Relaxed structures: CuAlS2

In CuAlS2, every S atom was replaced by Se or Te. Each began in the structure of CuAlS2, and the atoms and the lattice relaxed within its symmetry.

CuAlS2 (R3m), relaxed in r2SCAN (VASP):
{"group": "R3m", "cell": {"a": 3.765, "c": 18.07}, "sites": [["Al", "3a", 0, 0, 0.4915], ["Cu", "3a", 0, 0, 0.0101], ["S", "3a", 0, 0, 0.3723], ["S", "3a", 0, 0, 0.8761]]}

CuAlS2 (R3m), relaxed in PBEsol (GPAW):
{"group": "R3m", "cell": {"a": 3.761, "c": 17.963}, "sites": [["Al", "3a", 0, 0, 0.5084], ["Cu", "3a", 0, 0, 0.9903], ["S", "3a", 0, 0, 0.1223], ["S", "3a", 0, 0, 0.629]]}

CuAlS2 (R3m), relaxed in optB88-vdW (VASP):
{"group": "R3m", "cell": {"a": 3.796, "c": 18.207}, "sites": [["Al", "3a", 0, 0, 0.4914], ["Cu", "3a", 0, 0, 0.0105], ["S", "3a", 0, 0, 0.3721], ["S", "3a", 0, 0, 0.876]]}

CuAlS2 (R3m), relaxed in LAK (VASP):
{"group": "R3m", "cell": {"a": 3.802, "c": 18.415}, "sites": [["Al", "3a", 0, 0, 0.4916], ["Cu", "3a", 0, 0, 0.0094], ["S", "3a", 0, 0, 0.3745], ["S", "3a", 0, 0, 0.8744]]}

CuAlS2 (R3m), relaxed in AM05 (SIESTA):
{"group": "R3m", "cell": {"a": 3.775, "c": 18.027}, "sites": [["Al", "3a", 0, 0, 0.4909], ["Cu", "3a", 0, 0, 0.0119], ["S", "3a", 0, 0, 0.3701], ["S", "3a", 0, 0, 0.8772]]}

CuAlSe2 (R3m), relaxed in PBEsol (GPAW):
{"group": "R3m", "cell": {"a": 3.967, "c": 19.018}, "sites": [["Al", "3a", 0, 0, 0.509], ["Cu", "3a", 0, 0, 0.9892], ["Se", "3a", 0, 0, 0.1211], ["Se", "3a", 0, 0, 0.6305]]}

CuAlSe2 (R3m), relaxed in optB88-vdW (VASP):
{"group": "R3m", "cell": {"a": 4.017, "c": 19.31}, "sites": [["Al", "3a", 0, 0, 0.5092], ["Cu", "3a", 0, 0, 0.9886], ["Se", "3a", 0, 0, 0.1226], ["Se", "3a", 0, 0, 0.6296]]}

CuAlTe2 (R3m), relaxed in r2SCAN (VASP):
{"group": "R3m", "cell": {"a": 4.282, "c": 20.803}, "sites": [["Al", "3a", 0, 0, 0.5086], ["Cu", "3a", 0, 0, 0.9913], ["Te", "3a", 0, 0, 0.1197], ["Te", "3a", 0, 0, 0.6304]]}

CuAlTe2 (R3m), relaxed in optB88-vdW (VASP):
{"group": "R3m", "cell": {"a": 4.321, "c": 20.938}, "sites": [["Al", "3a", 0, 0, 0.5088], ["Cu", "3a", 0, 0, 0.9904], ["Te", "3a", 0, 0, 0.1197], ["Te", "3a", 0, 0, 0.6311]]}

CuAlTe2 (R3m), relaxed in LAK (VASP):
{"group": "R3m", "cell": {"a": 4.351, "c": 21.214}, "sites": [["Al", "3a", 0, 0, 0.5084], ["Cu", "3a", 0, 0, 0.9917], ["Te", "3a", 0, 0, 0.1206], ["Te", "3a", 0, 0, 0.6293]]}

CuAlTe2 (R3m), relaxed in AM05 (SIESTA):
{"group": "R3m", "cell": {"a": 4.3, "c": 20.803}, "sites": [["Al", "3a", 0, 0, 0.5088], ["Cu", "3a", 0, 0, 0.9905], ["Te", "3a", 0, 0, 0.1194], ["Te", "3a", 0, 0, 0.6313]]}

CuAlSe2 (Cm), held on the lattice of CuAlS2, relaxed in r2SCAN (VASP):
{"group": "Cm", "cell": {"a": 6.521, "b": 3.765, "c": 6.404, "beta": 109.84}, "sites": [["Al", "2a", 0.0076, 0.5, 0.5233], ["Cu", "2a", 0.4913, 0.5, 0.9734], ["Se", "2a", 0.1205, 0, 0.3619], ["Se", "2a", 0.1306, 0.5, 0.8914]]}

CuAlSe2 (Cm), held on the lattice of CuAlS2, relaxed in PBEsol (GPAW):
{"group": "Cm", "cell": {"a": 6.514, "b": 3.761, "c": 6.37, "beta": 109.93}, "sites": [["Al", "2a", 0.4918, 0, 0.4752], ["Cu", "2a", 0.0104, 0, 0.0314], ["Se", "2a", 0.3675, 0, 0.1026], ["Se", "2a", 0.3803, 0.5, 0.6407]]}

CuAlSe2 (Cm), held on the lattice of CuAlS2, relaxed in optB88-vdW (VASP):
{"group": "Cm", "cell": {"a": 6.575, "b": 3.796, "c": 6.454, "beta": 109.85}, "sites": [["Al", "2a", 0.0075, 0.5, 0.5242], ["Cu", "2a", 0.491, 0.5, 0.9713], ["Se", "2a", 0.12, 0, 0.3617], ["Se", "2a", 0.1315, 0.5, 0.8928]]}
